Relaxed structures: WMoSeTe3

In WMoSeTe3, one Te atom in 18 (site 2 of 3) was replaced by S, Cl or Bi. All runs used one cell of 36 atoms, in which the atoms and the lattice relaxed.

S substituting for Te (site 2 of 3) in WMoSeTe3 (P-3m1), 1 in 18, relaxed in rev-vdW-DF2 (VASP):
{"group": "P31m", "cell": {"a": 5.995, "c": 27.63}, "sites": [["Mo", "1a", 0, 0, 0.6147], ["Mo", "2b", "1/3", "2/3", 0.6153], ["Mo", "3c", 0, 0.6667, 0.3861], ["S", "1a", 0, 0, 0.8153], ["Se", "1a", 0, 0, 0.4444], ["Se", "2b", "1/3", "2/3", 0.4444], ["Se", "3c", 0, 0.6659, 0.5568], ["Te", "1a", 0, 0, 0.319], ["Te", "1a", 0, 0, 0.9401], ["Te", "2b", "1/3", "2/3", 0.319], ["Te", "2b", "1/3", "2/3", 0.8031], ["Te", "2b", "1/3", "2/3", 0.9348], ["Te", "3c", 0, 0.6661, 0.0608], ["Te", "3c", 0, 0.6669, 0.1949], ["Te", "3c", 0, 0.6685, 0.6822], ["W", "1a", 0, 0, 0.1277], ["W", "2b", "1/3", "2/3", 0.1279], ["W", "3c", 0, 0.6827, 0.8692]]}

Cl substituting for Te (site 2 of 3) in WMoSeTe3 (P-3m1), 1 in 18, relaxed in rev-vdW-DF2 (VASP):
{"group": "P31m", "cell": {"a": 5.995, "c": 27.614}, "sites": [["Cl", "1a", 0, 0, 0.8158], ["Mo", "1a", 0, 0, 0.6145], ["Mo", "2b", "1/3", "2/3", 0.6151], ["Mo", "3c", 0, 0.6666, 0.386], ["Se", "1a", 0, 0, 0.4443], ["Se", "2b", "1/3", "2/3", 0.4443], ["Se", "3c", 0, 0.6659, 0.5566], ["Te", "1a", 0, 0, 0.3188], ["Te", "1a", 0, 0, 0.9383], ["Te", "2b", "1/3", "2/3", 0.3188], ["Te", "2b", "1/3", "2/3", 0.8022], ["Te", "2b", "1/3", "2/3", 0.9371], ["Te", "3c", 0, 0.6666, 0.0605], ["Te", "3c", 0, 0.6667, 0.1948], ["Te", "3c", 0, 0.6685, 0.6822], ["W", "1a", 0, 0, 0.1276], ["W", "2b", "1/3", "2/3", 0.1276], ["W", "3c", 0, 0.6666, 0.87]]}

Bi substituting for Te (site 2 of 3) in WMoSeTe3 (P-3m1), 1 in 18, spin-polarized, relaxed in rev-vdW-DF2 (VASP):
{"group": "P31m", "cell": {"a": 6.013, "c": 27.744}, "sites": [["Bi", "1a", 0, 0, 0.7981], ["Mo", "1a", 0, 0, 0.6124], ["Mo", "2b", "1/3", "2/3", 0.6119], ["Mo", "3c", 0, 0.6667, 0.3864], ["Se", "1a", 0, 0, 0.4441], ["Se", "2b", "1/3", "2/3", 0.4441], ["Se", "3c", 0, 0.6672, 0.5544], ["Te", "1a", 0, 0, 0.3196], ["Te", "1a", 0, 0, 0.9392], ["Te", "2b", "1/3", "2/3", 0.3196], ["Te", "2b", "1/3", "2/3", 0.8061], ["Te", "2b", "1/3", "2/3", 0.9397], ["Te", "3c", 0, 0.6656, 0.679], ["Te", "3c", 0, 0.6667, 0.1961], ["Te", "3c", 0, 0.6667, 0.0628], ["W", "1a", 0, 0, 0.1295], ["W", "2b", "1/3", "2/3", 0.1295], ["W", "3c", 0, 0.6677, 0.873]]}
